Relaxed structures: Cd2Hg3S3Se2

One point defect at a time was put into Cd2Hg3S3Se2: Se vacancy (site 1 of 2); Hg vacancy (site 3 of 3); Li interstitial. The perfect cell has 30 atoms. Its lattice was held, and the atoms relaxed.

A neutral Se vacancy (site 1 of 2) in Cd2Hg3S3Se2 (Imm2), 30-atom cell, relaxed in r2SCAN:
29
Lattice="-4.2606 4.2566 0 4.2606 8.5132 0 -2.1303 2.1283 -14.956" pbc="T T T"
Se -4.286 6.39 -13.473
Se 0.026 6.379 -13.473
Se 0 10.641 -13.511
Hg -4.185 4.232 -11.908
Hg -4.261 8.513 -11.872
Hg -0.076 8.538 -11.908
S -2.13 12.77 -10.437
S -2.117 4.25 -10.34
S -2.144 8.52 -10.34
Hg -2.055 2.058 -8.952
Hg -2.206 10.711 -8.952
Hg -2.13 6.385 -8.917
S 0 10.641 -7.5
S -4.249 6.416 -7.36
S -0.012 6.354 -7.36
Cd -3.857 4.242 -6.169
Cd -0.403 8.528 -6.169
Cd 0 4.257 -5.757
Se -2.164 3.964 -4.263
Se -2.097 8.805 -4.263
Hg 2.28 7.163 -3.559
Hg 1.981 9.863 -3.559
Hg -2.13 6.385 -2.083
S 0 10.641 -1.689
S -0.183 2.115 -1.538
S 0.183 6.398 -1.538
Cd 0 8.622 -0.199
Cd 0 12.661 -0.199
Cd 0 4.257 -0.086

A neutral Se vacancy (site 1 of 2) in Cd2Hg3S3Se2 (Imm2), 30-atom cell, relaxed in PBEsol:
29
Lattice="-4.2253 4.2213 0 4.2253 8.4425 0 -2.1126 2.1106 -14.823" pbc="T T T"
Se -4.217 6.339 -13.356
Se -0.008 6.325 -13.356
Se 0 10.553 -13.407
Hg -4.18 4.196 -11.804
Hg -4.225 8.443 -11.76
Hg -0.045 8.468 -11.804
S -2.109 4.214 -10.257
S -2.117 8.449 -10.257
S -2.113 12.664 -10.328
Hg 2.158 10.504 -8.863
Hg -2.158 10.602 -8.863
Hg -2.113 6.332 -8.837
S 0 10.553 -7.391
S -0.003 6.303 -7.305
S -4.223 6.361 -7.305
Cd -3.854 4.224 -6.077
Cd -0.372 8.44 -6.077
Cd 0 4.221 -5.748
Se -2.124 3.978 -4.214
Se -2.102 8.686 -4.214
Hg 2.234 7.083 -3.322
Hg 1.991 9.802 -3.322
Hg -2.113 6.332 -2.503
S 0 10.553 -1.634
S -0.142 2.087 -1.549
S 0.142 6.356 -1.549
Cd 0 4.221 -0.155
Cd -0.04 8.503 -0.179
Cd 0.04 12.603 -0.179

A neutral Se vacancy (site 1 of 2) in Cd2Hg3S3Se2 (Imm2), 30-atom cell, relaxed in r2SCAN+rVV10:
29
Lattice="-4.2385 4.2356 0 4.2385 8.4711 0 -2.1192 2.1178 -14.8631" pbc="T T T"
Se 0.022 6.339 -13.404
Se -4.261 6.367 -13.404
Se 0 10.589 -13.439
Hg -4.167 4.218 -11.841
Hg -4.238 8.471 -11.786
Hg -0.072 8.489 -11.841
S -2.119 12.707 -10.367
S -2.112 4.238 -10.27
S -2.127 8.469 -10.27
Hg 2.169 10.53 -8.89
Hg -2.169 10.648 -8.89
Hg -2.119 6.353 -8.819
S 0 10.589 -7.405
S 0.008 6.323 -7.3
S -4.246 6.383 -7.3
Cd -3.916 4.234 -6.056
Cd -0.323 8.473 -6.056
Cd 0 4.236 -5.722
Se -2.151 3.971 -4.213
Se -2.087 8.736 -4.213
Hg 2.263 7.121 -3.565
Hg 1.976 9.822 -3.565
Hg -2.119 6.353 -2.137
S 0 10.589 -1.712
S -0.197 2.1 -1.563
S 0.197 6.371 -1.563
Cd -0.005 8.575 -0.217
Cd 0.005 12.602 -0.217
Cd 0 4.236 -0.119

A neutral Hg vacancy (site 3 of 3) in Cd2Hg3S3Se2 (Imm2), 30-atom cell, relaxed in r2SCAN:
29
Lattice="-4.2606 4.2566 0 4.2606 8.5132 0 -2.1303 2.1283 -14.956" pbc="T T T"
Cd -2.13 2.128 -14.864
Cd -2.192 6.386 -14.922
Cd -2.069 10.641 -14.922
Se 0 6.385 -13.395
Se -4.257 6.174 -13.321
Se -0.004 10.852 -13.321
Hg -4.313 8.38 -11.853
Hg 0.053 8.646 -11.853
S -2.194 4.252 -10.52
S -2.066 12.775 -10.52
S -2.13 8.513 -10.422
Hg -2.13 2.128 -9.166
Hg -2.107 6.289 -9.076
Hg -2.153 10.738 -9.076
S -4.262 6.382 -7.573
S 0.001 10.645 -7.573
S 0 6.385 -7.538
Cd -4.261 4.257 -6.151
Cd 0.001 4.235 -6.143
Cd -0.001 8.535 -6.143
Se -2.13 4.247 -4.533
Se -2.13 8.513 -4.533
Se 2.13 8.523 -4.533
Hg -2.13 2.128 -2.869
Hg -2.131 6.38 -2.907
Hg 2.131 6.39 -2.907
S 0.014 2.117 -1.429
S 0 6.385 -1.43
S -0.014 10.652 -1.429

A neutral Hg vacancy (site 3 of 3) in Cd2Hg3S3Se2 (Imm2), 30-atom cell, relaxed in PBEsol:
29
Lattice="-4.2253 4.2213 0 4.2253 8.4425 0 -2.1126 2.1106 -14.823" pbc="T T T"
Cd -2.189 6.328 -14.781
Cd -2.036 10.557 -14.781
Cd -2.113 2.111 -14.718
Se 0 6.332 -13.28
Se -4.225 6.08 -13.174
Se 0 10.805 -13.174
Hg -4.272 8.311 -11.758
Hg 0.047 8.574 -11.758
S -2.185 4.212 -10.445
S -2.041 12.673 -10.445
S -2.113 8.443 -10.34
Hg -2.113 2.111 -9.079
Hg -2.09 6.234 -9.004
Hg -2.136 10.651 -9.004
S -4.226 6.328 -7.517
S 0 6.332 -7.485
S 0.001 10.557 -7.517
Cd -4.225 4.221 -6.098
Cd 0.001 4.201 -6.093
Cd -0.001 8.463 -6.093
Se -2.111 4.213 -4.491
Se -2.113 8.443 -4.492
Se 2.111 8.451 -4.491
Hg -2.11 6.329 -2.872
Hg 2.11 6.335 -2.872
Hg -2.113 2.111 -2.838
S 0.014 2.096 -1.412
S 0 6.332 -1.407
S -0.014 10.568 -1.412

A neutral Hg vacancy (site 3 of 3) in Cd2Hg3S3Se2 (Imm2), 30-atom cell, relaxed in r2SCAN+rVV10:
29
Lattice="-4.2385 4.2356 0 4.2385 8.4711 0 -2.1192 2.1178 -14.8631" pbc="T T T"
Cd -2.195 6.347 -14.809
Cd -2.043 10.595 -14.809
Cd -2.119 2.118 -14.74
Se 0 6.353 -13.301
Se -4.237 6.09 -13.193
Se -0.001 10.852 -13.193
Hg -4.296 8.331 -11.775
Hg 0.058 8.611 -11.775
S -2.234 4.224 -10.504
S -2.004 12.718 -10.504
S -2.119 8.471 -10.363
Hg -2.119 2.118 -9.129
Hg -2.098 6.235 -9.043
Hg -2.141 10.707 -9.043
S -4.244 6.351 -7.544
S 0 6.353 -7.515
S 0.005 10.591 -7.544
Cd -4.238 4.236 -6.119
Cd 0.003 4.215 -6.114
Cd -0.003 8.492 -6.114
Se -2.117 4.226 -4.505
Se -2.119 8.471 -4.505
Se 2.117 8.481 -4.505
Hg -2.115 6.349 -2.881
Hg 2.115 6.357 -2.881
Hg -2.119 2.118 -2.84
S 0.017 2.1 -1.407
S 0 6.353 -1.398
S -0.017 10.606 -1.407

A neutral Li interstitial in Cd2Hg3S3Se2 (Imm2), 30-atom cell, relaxed in r2SCAN:
31
Lattice="-4.2606 4.2566 0 4.2606 8.5132 0 -2.1303 2.1283 -14.956" pbc="T T T"
Cd -2.13 10.71 -14.764
Se -4.261 6.454 -13.462
Se -0.049 6.484 -13.366
Se 0.049 10.68 -13.366
Hg -4.224 4.352 -11.822
Hg -4.298 8.555 -11.822
Hg 0 8.582 -11.694
S -2.13 4.325 -10.351
S -2.171 8.562 -10.363
S -2.09 12.858 -10.363
Hg -2.13 10.71 -8.99
Hg -2.111 2.207 -8.918
Hg -2.15 6.444 -8.918
S 0.014 6.442 -7.489
S -0.014 10.721 -7.489
S -4.261 6.454 -7.425
Cd 0 8.582 -6.179
Cd -4.28 4.305 -6.092
Cd 0.019 4.346 -6.092
Se -2.13 4.325 -4.536
Se -2.09 8.557 -4.48
Se 2.09 8.606 -4.48
Hg -2.001 2.29 -2.888
Hg -2.259 6.36 -2.888
Hg 2.13 6.454 -2.884
Li 0 8.582 -2.922
S -0.032 6.559 -1.456
S 0.032 10.604 -1.456
S 0 2.197 -1.352
Cd 0.014 4.396 -0.018
Cd 4.246 8.511 -0.018

A neutral Li interstitial in Cd2Hg3S3Se2 (Imm2), 30-atom cell, relaxed in PBEsol:
31
Lattice="-4.2253 4.2213 0 4.2253 8.4425 0 -2.1126 2.1106 -14.823" pbc="T T T"
Cd -2.113 10.621 -14.647
Se -4.225 6.4 -13.326
Se -0.048 6.422 -13.249
Se 0.048 10.599 -13.249
Hg -4.199 4.312 -11.703
Hg -4.252 8.488 -11.703
Hg 0 8.511 -11.611
S -2.113 4.289 -10.26
S -2.143 8.498 -10.27
S -2.082 12.744 -10.27
Hg -2.113 10.621 -8.89
Hg -2.098 2.184 -8.844
Hg -2.127 6.395 -8.844
S -4.225 6.4 -7.376
S 0.009 6.391 -7.423
S -0.009 10.63 -7.423
Cd 0 8.511 -6.11
Cd -4.223 4.275 -6.045
Cd -0.003 4.304 -6.045
Se -2.113 4.289 -4.48
Se -2.088 8.492 -4.45
Se 2.088 8.529 -4.45
Hg -2.013 2.248 -2.858
Hg -2.212 6.331 -2.858
Hg 2.113 6.4 -2.859
Li 0 8.511 -2.897
S 0 2.179 -1.361
S -0.025 6.489 -1.434
S 0.025 10.532 -1.434
Cd -0.007 0.02 -0.016
Cd 0.007 4.337 -0.016

A neutral Li interstitial in Cd2Hg3S3Se2 (Imm2), 30-atom cell, relaxed in r2SCAN+rVV10:
31
Lattice="-4.2385 4.2356 0 4.2385 8.4711 0 -2.1192 2.1178 -14.8631" pbc="T T T"
Cd -2.119 10.657 -14.663
Se -4.238 6.422 -13.387
Se -0.052 6.461 -13.275
Se 0.052 10.617 -13.275
Hg -4.192 4.333 -11.76
Hg -4.285 8.51 -11.76
Hg 0 8.539 -11.593
S -2.119 4.304 -10.283
S -2.172 8.515 -10.301
S -2.066 12.799 -10.301
Hg -2.096 2.197 -8.858
Hg -2.142 6.411 -8.858
Hg -2.119 10.657 -8.947
S 0.017 6.414 -7.45
S -0.017 10.665 -7.45
S -4.238 6.422 -7.374
Cd -4.261 4.277 -6.057
Cd 0.022 4.331 -6.057
Cd 0 8.539 -6.14
Se -2.119 4.304 -4.514
Se -2.083 8.513 -4.452
Se 2.083 8.566 -4.452
Hg -1.986 2.284 -2.868
Hg -2.252 6.324 -2.868
Hg 2.119 6.422 -2.863
Li 0 8.539 -2.907
S -0.036 6.53 -1.447
S 0.036 10.549 -1.447
S 0 2.186 -1.333
Cd 0.021 4.383 -0.023
Cd 4.218 8.46 -0.023
